Relaxed structures: Cd3ZnTe4

In Cd3ZnTe4, a fraction x of the Cd atoms was replaced by Mg. Every composition used one cell of 8 atoms with 3 of these sites, and the atoms and the lattice relaxed.

Cd3ZnTe4 (Pmm2), relaxed in PBEsol+U (VASP):
{"group": "Pmm2", "cell": {"a": 4.504, "b": 9.021, "c": 6.37}, "sites": [["Cd", "1a", 0, 0, 0.0002], ["Cd", "2h", 0.5, 0.2605, 0.5004], ["Te", "1c", 0.5, 0, 0.7396], ["Te", "1d", 0.5, 0.5, 0.7814], ["Te", "2g", 0, 0.2632, 0.2383], ["Zn", "1b", 0, 0.5, 0.0015]]}

Cd3ZnTe4 (Pmm2), relaxed in WC (SIESTA):
{"group": "Pmm2", "cell": {"a": 4.491, "b": 9.018, "c": 6.371}, "sites": [["Cd", "1a", 0, 0, 0.0017], ["Cd", "2h", 0.5, 0.2592, 0.5007], ["Te", "1c", 0.5, 0, 0.741], ["Te", "1d", 0.5, 0.5, 0.7775], ["Te", "2g", 0, 0.2619, 0.2392], ["Zn", "1b", 0, 0.5, 0.0001]]}

MgCd2ZnTe4 (Pmm2), relaxed in PBEsol+U (VASP):
{"group": "Pmm2", "cell": {"a": 4.495, "b": 9.03, "c": 6.338}, "sites": [["Cd", "2h", 0.5, 0.2595, 0.5007], ["Mg", "1a", 0, 0, 0.9989], ["Te", "1c", 0.5, 0, 0.7442], ["Te", "1d", 0.5, 0.5, 0.7806], ["Te", "2g", 0, 0.2614, 0.236], ["Zn", "1b", 0, 0.5, 0.0029]]}

Mg2CdZnTe4 (Pmm2), relaxed in WC (SIESTA):
{"group": "Pmm2", "cell": {"a": 4.49, "b": 9.022, "c": 6.333}, "sites": [["Cd", "1a", 0, 0, 0.0029], ["Mg", "2h", 0.5, 0.2575, 0.5006], ["Te", "1c", 0.5, 0, 0.7401], ["Te", "1d", 0.5, 0.5, 0.7743], ["Te", "2g", 0, 0.2621, 0.2411], ["Zn", "1b", 0, 0.5, 0.9992]]}

Mg3ZnTe4 (Pmm2), relaxed in HSE06 (our DFT code):
{"group": "Pmm2", "cell": {"a": 4.502, "b": 9.037, "c": 6.398}, "sites": [["Mg", "1a", 0, 0, 0.999], ["Mg", "2h", 0.5, 0.2563, 0.5005], ["Te", "1c", 0.5, 0, 0.743], ["Te", "1d", 0.5, 0.5, 0.7694], ["Te", "2g", 0, 0.2581, 0.2429], ["Zn", "1b", 0, 0.5, 0.002]]}

Mg3ZnTe4 (Pmm2), relaxed in PBEsol (our DFT code):
{"group": "Pmm2", "cell": {"a": 4.473, "b": 8.989, "c": 6.358}, "sites": [["Mg", "1a", 0, 0, 0.9992], ["Mg", "2h", 0.5, 0.2578, 0.5007], ["Te", "1c", 0.5, 0, 0.7412], ["Te", "1d", 0.5, 0.5, 0.7737], ["Te", "2g", 0, 0.2599, 0.2412], ["Zn", "1b", 0, 0.5, 0.002]]}

Mg3ZnTe4 (Pmm2), relaxed in r2SCAN (our DFT code):
{"group": "Pmm2", "cell": {"a": 4.5, "b": 9.031, "c": 6.388}, "sites": [["Mg", "1a", 0, 0, 0.9987], ["Mg", "2h", 0.5, 0.2569, 0.5005], ["Te", "1c", 0.5, 0, 0.7421], ["Te", "1d", 0.5, 0.5, 0.7713], ["Te", "2g", 0, 0.2588, 0.2423], ["Zn", "1b", 0, 0.5, 0.0023]]}

Mg3ZnTe4 (Pmm2), relaxed in PBEsol+U (VASP):
{"group": "Pmm2", "cell": {"a": 4.464, "b": 8.975, "c": 6.349}, "sites": [["Mg", "1a", 0, 0, 0.9994], ["Mg", "2h", 0.5, 0.2587, 0.5007], ["Te", "1c", 0.5, 0, 0.7402], ["Te", "1d", 0.5, 0.5, 0.7767], ["Te", "2g", 0, 0.2613, 0.2399], ["Zn", "1b", 0, 0.5, 0.0024]]}

Mg3ZnTe4 (Pmm2), relaxed in WC (SIESTA):
{"group": "Pmm2", "cell": {"a": 4.48, "b": 9.023, "c": 6.346}, "sites": [["Mg", "1a", 0, 0, 0.001], ["Mg", "2h", 0.5, 0.2578, 0.5009], ["Te", "1c", 0.5, 0, 0.7415], ["Te", "1d", 0.5, 0.5, 0.7747], ["Te", "2g", 0, 0.2608, 0.2402], ["Zn", "1b", 0, 0.5, 0.0005]]}
